Monoclinic Fe3Co3Pd2Ni4 from first principles

The starting structure is that of Ni3Fe (R-3m), with 1/3 of the Ni replaced by Co and 2/9 of the Ni replaced by Pd in one ordered arrangement.

Method
We optimised the atoms and lattice with plane-wave PBEsol in VASP, keeping the symmetry. For comparison we relaxed it with the machine-learned potential SevenNet-l3i5.

Computing times, on virtual CPUs of a shared server
Method | k-points | One run
PBEsol (VASP) | 8×8×4 | 3.3 min on 12 CPUs
SevenNet-l3i5 | n/a | under 1 s on 1 CPU
One run is the wall time to compute the 12-atom cell from scratch, at fixed geometry with those k-points, plus any analysis of its bands, orbitals and charges, which differs between methods.

The density of states is a broadened average over interpolated bands, and can be 20% or more from the value at the Fermi level itself. The spins were started parallel, and another order may lie lower. The k-mesh alone can make changes of about 3% in the density of states, so its trend here is hardly resolved.

Structure
{"space_group": "Cm (No. 8)", "abc_angstrom": [4.365, 7.592, 8.397], "angles": [90, 100.62, 90], "sites": [["Fe", "4b", 0.1684, 0.1727, 0.9994], ["Fe", "2a", 0.6702, 0, 0], ["Co", "4b", 0.4168, 0.3333, 0.2551], ["Co", "2a", 0.1587, 0, 0.496], ["Ni", "4b", 0.1669, 0.326, 0.499], ["Ni", "4b", 0.4172, 0.1663, 0.7494], ["Pd", "2a", 0.416, 0, 0.2503], ["Pd", "2a", 0.9167, 0, 0.7478]]}

Stability
At 0 K, SevenNet-l3i5 finds no imaginary vibration in a supercell of 48 atoms. In PBEsol it is unstable against its elements.

Properties
Property | Method and value
Formation energy (eV/atom) | PBEsol gives 0.049, SevenNet-l3i5 gives 0.114
Spin moment per atom (μB) | PBEsol gives 1.35
Volume per atom (Å³) | PBEsol gives 11.40, SevenNet-l3i5 gives 11.56
Bulk modulus (GPa) | SevenNet-l3i5 gives 180
Density of states within 0.4 eV of E_F (states/eV per atom) | PBEsol gives 1.12

It has no band gap in PBEsol, and the states at the Fermi level are mainly Ni d, Co d and Fe d.